Relaxed structures: BaSrTi2O6

The amount of V in BaSrTi2O6 was varied, by putting it in place of one Ti atom (site 2 of 2) in cells of 40 and 20 atoms. In each cell the atoms and the lattice relaxed.

V substituting for Ti (site 2 of 2) in BaSrTi2O6 (Pm), 12.5% V, spin-polarized, relaxed in PBEsol (VASP):
40
Lattice="7.8771 0 0.0152 3.9385 -7.8602 0.0076 -3.9187 0 -7.8969" pbc="T T T"
Ba 3.949 -7.859 -7.873
Ba 0.012 -3.93 -7.88
Ba 3.949 -3.931 -7.873
Ba 3.951 -0.001 -7.873
O 5.907 -5.895 -7.838
O -1.975 -1.964 -7.838
O 1.963 -1.966 -7.83
O 1.967 -5.895 -7.722
V 1.985 -5.895 -5.902
Ti 5.926 -5.895 -5.912
Ti -1.948 -1.958 -5.91
Ti 1.991 -1.972 -5.902
O 1.969 -7.844 -5.804
O 3.918 -5.895 -5.807
O 7.874 -5.895 -5.802
O 1.969 -3.946 -5.804
O 5.902 -3.927 -5.808
O -0.013 -1.967 -5.809
O 3.925 -1.963 -5.801
O 1.964 -0.003 -5.815
Sr 0.025 -3.926 -3.975
Sr 3.944 -3.926 -3.969
Sr 0.006 -0.004 -3.976
Sr 3.963 -0.004 -3.968
O 1.948 -5.895 -3.942
O 5.888 -5.895 -3.906
O 1.939 -1.958 -3.903
O 5.878 -1.972 -3.895
Ti 5.925 -5.895 -2.078
O 9.816 -7.857 -1.995
O 5.875 -7.849 -1.973
Ti 1.989 -5.895 -2.045
O 3.91 -5.895 -1.998
O 7.842 -5.895 -1.988
O 1.938 -3.933 -2.01
O 5.875 -3.942 -1.973
Ti 2.001 -1.964 -2.038
O 3.901 -1.964 -1.991
Ti 5.94 -1.966 -2.03
O 7.839 -1.966 -1.984

V substituting for Ti (site 2 of 2) in BaSrTi2O6 (Pm), 25% V, spin-polarized, relaxed in PBEsol (VASP):
20
Lattice="-3.9218 3.9261 -0.0085 3.9218 3.9261 0.0085 0.0177 -3.9261 -7.8431" pbc="T T T"
Ba 0.002 0 -7.82
Ba 3.923 0 -7.811
O -1.959 1.963 -7.772
O 1.963 1.963 -7.824
O 0.028 -1.963 -5.801
O -1.963 0.022 -5.804
O 1.958 -0.022 -5.795
V -1.965 1.963 -5.833
O -0.031 1.963 -5.8
Ti 1.957 1.963 -5.83
Sr -0.007 0 -3.916
O -1.967 1.963 -3.946
O 1.956 1.963 -3.902
Sr -0.007 3.926 -3.916
Ti -1.973 1.963 -1.992
O -0.01 1.963 -2.012
Ti 1.949 1.963 -1.989
O -1.973 3.927 -2.015
O 1.949 3.925 -2.006
O -0.012 5.889 -2.011
